Trigonal Cd7S2Se2Te3 from first principles

This crystal was derived from Pb7S2Se2Te3 (R-3m; itself made from PbTe by substitution) by replacing Pb by Cd.

How was it computed?
VASP relaxed the cell in r2SCAN, with PBE PAW potentials (S, Se, Cd, Te), a 500 eV cutoff, Gaussian smearing of 0.1 eV. A copy was also relaxed with PBEsol (VASP) and the machine-learned potential MACE-MPA-0.

Computing times, on virtual CPUs of a shared AMD EPYC server
Method | k-points | One run
r2SCAN (VASP) | 8×8×8 | 4.5 min on 16 CPUs
PBEsol (VASP) | 8×8×8 | 3.6 min on 8 CPUs
mBEEF (VASP) | 8×8×8 | 6.2 min on 12 CPUs
MACE-MPA-0 | n/a | under 1 s on 1 CPU
One run is the wall time to compute the 14-atom cell from scratch, at fixed geometry with those k-points, plus any analysis of its bands, orbitals and charges, which differs between methods.

A machine-learned potential finds that this structure, once disturbed, distorts and gains at least 61 meV per atom. The formation energy's elemental references include the S8 molecule. The density of states is a broadened average over interpolated bands, and can be 20% or more from the value at the Fermi level itself.

Where are the atoms?
data_Cd7S2Se2Te3
_symmetry_space_group_name_H-M 'R-3m'
_symmetry_Int_Tables_number 166
_cell_length_a 4.093
_cell_length_b 4.093
_cell_length_c 70.742
_cell_angle_alpha 90
_cell_angle_beta 90
_cell_angle_gamma 120
loop_
_atom_site_label
_atom_site_fract_x
_atom_site_fract_y
_atom_site_fract_z
S1 0 0 0.3545
Se1 0 0 0.2157
Te1 0 0 0.0685
Te2 0 0 0.5
Cd1 0 0 0.428
Cd2 0 0 0.1405
Cd3 0 0 0.291
Cd4 0 0 0

What is known of its stability?
At 0 K, MACE-MPA-0 finds it unstable, with imaginary vibration at the zone centre (down to 43i cm⁻¹).

What does the calculation predict?
Method | Formation energy (eV/atom) | Volume per atom (Å³) | Density of states within 0.4 eV of E_F (states/eV per atom)
r2SCAN | −0.518 | 24.43 | 0.20
PBEsol | −0.367 | 23.58 | 0.25
MACE-MPA-0 | −0.391 | 25.01 | n/a

It has no band gap in r2SCAN, and the states at the Fermi level are mainly Te p.